Relaxed structures: Al3BN2P2

One point defect at a time was put into Al3BN2P2: B-on-Al antisite (site 2 of 3); P vacancy (3-fold site). The perfect cell has 32 atoms. Its lattice was held, and the atoms relaxed.

A neutral B-on-Al antisite (site 2 of 3) in Al3BN2P2 (P3m1), 32-atom cell, relaxed in r2SCAN:
{"group": "P3m1", "cell": {"a": 6.598, "c": 11.139}, "sites": [["Al", "1a", 0, 0, 0.0427], ["Al", "1c", "2/3", "1/3", 0.7248], ["Al", "3d", 0.0008, 0.5004, 0.0355], ["Al", "3d", 0.1586, 0.3172, 0.7176], ["Al", "3d", 0.5031, 0.0062, 0.5053], ["B", "1a", 0, 0, 0.5015], ["B", "1c", "2/3", "1/3", 0.2237], ["B", "3d", 0.1665, 0.333, 0.2295], ["N", "1c", "2/3", "1/3", 0.0803], ["N", "1c", "2/3", "1/3", 0.5544], ["N", "3d", 0.1466, 0.2933, 0.5469], ["N", "3d", 0.1663, 0.3325, 0.0854], ["P", "1a", 0, 0, 0.3041], ["P", "1a", 0, 0, 0.8335], ["P", "3d", 0.0078, 0.5039, 0.8189], ["P", "3d", 0.5002, 0.0004, 0.2926]]}

A neutral B-on-Al antisite (site 2 of 3) in Al3BN2P2 (P3m1), 32-atom cell, relaxed in PBEsol:
{"group": "P3m1", "cell": {"a": 6.573, "c": 11.171}, "sites": [["Al", "1a", 0, 0, 0.044], ["Al", "1c", "2/3", "1/3", 0.7232], ["Al", "3d", 0.0007, 0.5003, 0.0378], ["Al", "3d", 0.1594, 0.3188, 0.714], ["Al", "3d", 0.5011, 0.0022, 0.5051], ["B", "1a", 0, 0, 0.5021], ["B", "1c", "2/3", "1/3", 0.2247], ["B", "3d", 0.1661, 0.3322, 0.2298], ["N", "1c", "2/3", "1/3", 0.0819], ["N", "1c", "2/3", "1/3", 0.5536], ["N", "3d", 0.1423, 0.2846, 0.5446], ["N", "3d", 0.1663, 0.3326, 0.0862], ["P", "1a", 0, 0, 0.3036], ["P", "1a", 0, 0, 0.8332], ["P", "3d", 0.0089, 0.5044, 0.8213], ["P", "3d", 0.5001, 0.0002, 0.2925]]}

A neutral P vacancy (3-fold site) in Al3BN2P2 (P3m1), 32-atom cell, relaxed in r2SCAN:
{"group": "P3m1", "cell": {"a": 6.598, "c": 11.139}, "sites": [["Al", "1a", 0, 0, 0.0497], ["Al", "1a", 0, 0, 0.4845], ["Al", "1c", "2/3", "1/3", 0.7235], ["Al", "3d", 0.0012, 0.5006, 0.5082], ["Al", "3d", 0.1616, 0.3233, 0.7227], ["Al", "3d", 0.5012, 0.0023, 0.0324], ["B", "1c", "2/3", "1/3", 0.2227], ["B", "3d", 0.1887, 0.3775, 0.222], ["N", "1c", "2/3", "1/3", 0.0805], ["N", "1c", "2/3", "1/3", 0.5533], ["N", "3d", 0.1652, 0.3305, 0.5524], ["N", "3d", 0.1687, 0.3374, 0.0871], ["P", "1a", 0, 0, 0.8358], ["P", "3d", 0.003, 0.5015, 0.8215], ["P", "3d", 0.5004, 0.0008, 0.2936]]}

A neutral P vacancy (3-fold site) in Al3BN2P2 (P3m1), 32-atom cell, relaxed in PBEsol:
{"group": "P3m1", "cell": {"a": 6.573, "c": 11.171}, "sites": [["Al", "1a", 0, 0, 0.0522], ["Al", "1a", 0, 0, 0.4789], ["Al", "1c", "2/3", "1/3", 0.7219], ["Al", "3d", 0.0013, 0.5006, 0.5077], ["Al", "3d", 0.1614, 0.3228, 0.7196], ["Al", "3d", 0.5011, 0.0022, 0.0345], ["B", "1c", "2/3", "1/3", 0.2237], ["B", "3d", 0.19, 0.3799, 0.2224], ["N", "1c", "2/3", "1/3", 0.0821], ["N", "1c", "2/3", "1/3", 0.5526], ["N", "3d", 0.1648, 0.3296, 0.5505], ["N", "3d", 0.1687, 0.3373, 0.0882], ["P", "1a", 0, 0, 0.8371], ["P", "3d", 0.0043, 0.5021, 0.8235], ["P", "3d", 0.5009, 0.0018, 0.2938]]}
